Relaxed structures: Sc3LaB

In Sc3LaB, every Sc atom was replaced by Ti, Co or Lu. Each began in the structure of Sc3LaB, and the atoms and the lattice relaxed within its symmetry.

Ti3LaB (Pm-3m), held on the lattice of Sc3LaB, relaxed in LDA (VASP):
{"group": "Pm-3m", "cell": {"a": 4.743}, "sites": [["B", "1b", 0.5, 0.5, 0.5], ["La", "1a", 0, 0, 0], ["Ti", "3c", 0, 0.5, 0.5]]}
